Relaxed structures: In2AsSb

Films of In2AsSb with (110) faces were cut to different thicknesses. Each has the bulk's composition, and bare surfaces. Indices refer to the conventional cell of the ordered crystal (Pmc21). On the hexagonal axes of the simpler crystal in which As and Sb aren't told apart, (110) is of the type {10-10}. The in-plane lattice was held at the bulk's, and all atoms relaxed.

The (110) surface of In2AsSb (Pmc21), 3.9 Å film, relaxed in r2SCAN:
8
Lattice="7.3528 0 0 0 8.937 0 0 0 14.3794" pbc="T T F"
Sb 2.594 6.716 6.012
As 2.604 2.21 6.294
In 3.895 0.059 7.028
In 3.782 4.401 7.082
In 0.106 6.77 7.298
In 0.218 2.175 7.352
As 6.28 0.024 8.085
Sb 6.271 4.455 8.367

The (110) surface of In2AsSb (Pmc21), 3.9 Å film, relaxed in PBEsol:
8
Lattice="7.3113 0 0 0 8.8932 0 0 0 14.3794" pbc="T T F"
Sb 2.576 6.685 6.003
As 2.587 2.198 6.255
In 3.878 0.061 7.022
In 3.762 4.378 7.069
In 0.106 6.738 7.31
In 0.222 2.163 7.357
As 6.242 0.026 8.124
Sb 6.232 4.432 8.377

The (110) surface of In2AsSb (Pmc21), 7.7 Å film, relaxed in r2SCAN:
16
Lattice="7.3528 0 0 0 8.937 0 0 0 18.2302" pbc="T T F"
Sb 2.825 6.712 6.122
As 2.786 2.218 6.337
In 0.269 6.828 7.148
In 0.371 2.141 7.195
In 3.554 0.053 7.669
In 3.365 4.411 7.721
Sb 6.277 4.46 7.83
As 6.303 0.039 7.894
As 2.627 4.43 10.336
Sb 2.6 0.009 10.4
In 7.042 0.057 10.509
In 7.231 4.416 10.562
In 4.047 2.328 11.035
In 3.945 6.578 11.082
As 6.462 2.251 11.893
Sb 6.501 6.693 12.108

The (110) surface of In2AsSb (Pmc21), 7.7 Å film, relaxed in PBEsol:
16
Lattice="7.3113 0 0 0 8.8932 0 0 0 18.2302" pbc="T T F"
Sb 2.83 6.675 6.146
As 2.786 2.208 6.343
In 0.381 2.135 7.225
In 0.284 6.792 7.18
In 3.515 0.054 7.699
In 3.325 4.386 7.754
Sb 6.227 4.439 7.822
As 6.256 0.041 7.883
As 2.6 4.406 10.347
Sb 2.571 0.008 10.408
In 6.981 0.06 10.476
In 7.171 4.393 10.531
In 4.037 2.312 11.005
In 3.94 6.547 11.05
As 6.442 2.239 11.888
Sb 6.485 6.664 12.084

The (110) surface of In2AsSb (Pmc21), 11.6 Å film, relaxed in r2SCAN:
24
Lattice="7.3528 0 0 0 8.937 0 0 0 22.081" pbc="T T F"
Sb 2.861 6.687 6.12
As 2.841 2.252 6.346
In 0.416 2.148 7.147
In 0.313 6.827 7.149
In 3.603 0.051 7.619
In 3.399 4.424 7.784
Sb 6.302 4.451 7.812
As 6.342 0.055 7.864
Sb 2.686 0.009 10.316
In 7.192 0.098 10.428
As 2.67 4.439 10.372
In 7.35 4.39 10.48
In 3.674 2.313 11.601
As 6.347 2.264 11.709
In 3.516 6.605 11.653
Sb 6.362 6.694 11.765
As 2.666 6.648 14.217
Sb 2.626 2.252 14.269
In 7.076 2.278 14.297
In 7.28 6.651 14.462
In 4.092 4.555 14.934
In 3.99 8.813 14.932
As 6.518 4.451 15.735
Sb 6.538 0.016 15.961

The (110) surface of In2AsSb (Pmc21), 11.6 Å film, relaxed in PBEsol:
24
Lattice="7.3113 0 0 0 8.8932 0 0 0 22.081" pbc="T T F"
Sb 2.861 6.648 6.145
As 2.838 2.244 6.356
In 0.425 2.141 7.193
In 0.327 6.794 7.19
In 3.575 0.051 7.639
In 3.368 4.4 7.814
Sb 6.257 4.433 7.824
As 6.3 0.055 7.883
Sb 2.668 0.009 10.317
In 7.146 0.096 10.429
As 2.651 4.414 10.382
In 7.302 4.373 10.475
In 3.646 2.296 11.606
As 6.307 2.256 11.699
In 3.49 6.574 11.652
Sb 6.323 6.661 11.764
As 2.644 6.615 14.198
Sb 2.602 2.237 14.257
In 7.023 2.27 14.267
In 7.231 6.619 14.442
In 4.081 4.529 14.888
In 3.983 8.769 14.891
As 6.493 4.426 15.725
Sb 6.517 0.022 15.936

The (110) surface of In2AsSb (Pmc21), 15.4 Å film, relaxed in r2SCAN:
32
Lattice="7.3528 0 0 0 8.937 0 0 0 25.9318" pbc="T T F"
Sb 2.884 6.69 6.112
As 2.866 2.255 6.366
In 0.436 2.145 7.146
In 0.337 6.837 7.14
In 3.62 0.045 7.628
In 3.414 4.439 7.795
Sb 6.318 4.456 7.768
As 6.362 0.057 7.877
Sb 2.715 8.931 10.327
In 7.229 0.099 10.434
In 0.026 4.393 10.428
As 2.695 4.461 10.382
In 3.7 2.315 11.571
As 6.365 2.285 11.676
In 3.523 6.611 11.718
Sb 6.363 6.676 11.73
Sb 2.686 2.261 14.202
In 7.2 2.326 14.213
As 2.689 6.652 14.256
In 0.023 6.622 14.361
In 3.702 4.544 15.504
As 6.371 4.476 15.549
In 3.553 8.838 15.497
Sb 6.391 0.006 15.605
In 7.09 4.498 18.137
As 2.685 8.88 18.055
Sb 2.642 4.481 18.163
In 7.296 8.892 18.304
In 4.013 2.1 18.792
In 4.113 6.792 18.786
As 6.543 6.682 19.566
Sb 6.56 2.247 19.82

The (110) surface of In2AsSb (Pmc21), 15.4 Å film, relaxed in PBEsol:
32
Lattice="7.3113 0 0 0 8.8932 0 0 0 25.9318" pbc="T T F"
Sb 2.883 6.651 6.147
As 2.863 2.248 6.39
In 0.444 2.139 7.202
In 0.35 6.805 7.193
In 3.592 0.044 7.658
In 3.382 4.417 7.836
Sb 6.273 4.438 7.789
As 6.319 0.057 7.906
Sb 2.696 8.885 10.339
In 7.183 0.099 10.446
In 0.019 4.374 10.432
As 2.676 4.438 10.404
In 3.679 2.298 11.575
As 6.33 2.276 11.683
In 3.505 6.58 11.725
Sb 6.328 6.645 11.739
Sb 2.673 2.249 14.193
In 7.16 2.313 14.207
As 2.674 6.617 14.249
In 0.024 6.595 14.356
In 3.674 4.519 15.5
As 6.331 4.455 15.528
In 3.527 8.794 15.486
Sb 6.352 0.008 15.593
As 2.663 8.836 18.026
Sb 2.617 4.455 18.143
In 7.037 4.476 18.096
In 7.247 8.85 18.274
In 4.006 2.089 18.739
In 4.1 6.754 18.729
As 6.519 6.645 19.542
Sb 6.539 2.242 19.785
